Crystal record: Cr2NF (R-3m)

This crystal was modelled from Fe2NF (C2/m; itself made from FeO by substitution) by replacing Fe by Cr.

VASP relaxed the cell in PBEsol, with PBE PAW potentials (N, F, Cr_pv), a 520 eV cutoff, Gaussian smearing of 0.1 eV. A copy was also relaxed with the machine-learned potential MACE-MPA-0.

Computing times, on virtual CPUs of a shared server
Method | k-points | One run
PBEsol (VASP) | 15×15×15 | 2 min on 1 CPU
MACE-MPA-0 | n/a | under 1 s on 1 CPU
One run is the wall time to compute the 4-atom cell from scratch, at fixed geometry with those k-points, plus any analysis of its bands, orbitals and charges, which differs between methods.

A machine-learned potential finds that this structure, once disturbed, distorts and gains at least 201 meV per atom. The density of states is a broadened average over interpolated bands, and can be 20% or more from the value at the Fermi level itself. The properties listed below are for a state without spin. A further run found that under PBEsol a magnetic state lies lower, so the missing moment comes from the set-up and isn't that functional's prediction. The Fermi velocity is from interpolated bands, which at times puts it 10 to 20% too low.

The crystal is trigonal (R-3m). Its primitive cell in POSCAR format:
Cr2NF
1.0
2.3877 -1.4343 0.6858
2.3877 1.4343 0.6858
0.012 0 5.9576
N F Cr
1 1 2
Direct
0.5 0.5 0
0 0 0.5
0.8892 0.8892 0.8323
0.1108 0.1108 0.1677

Formation energy (eV/atom): PBEsol gives −0.917
Volume per atom (Å³): PBEsol gives 10.20, MACE-MPA-0 gives 14.73
Density of states at E_F (states/eV per atom): PBEsol gives 0.87
Mean Fermi velocity (10⁵ m/s): PBEsol gives 2.2

It has no band gap in PBEsol, and the states at the Fermi level are mainly Cr d.

At 0 K, MACE-MPA-0 finds it unstable, with imaginary vibration at the zone centre (down to 125i cm⁻¹).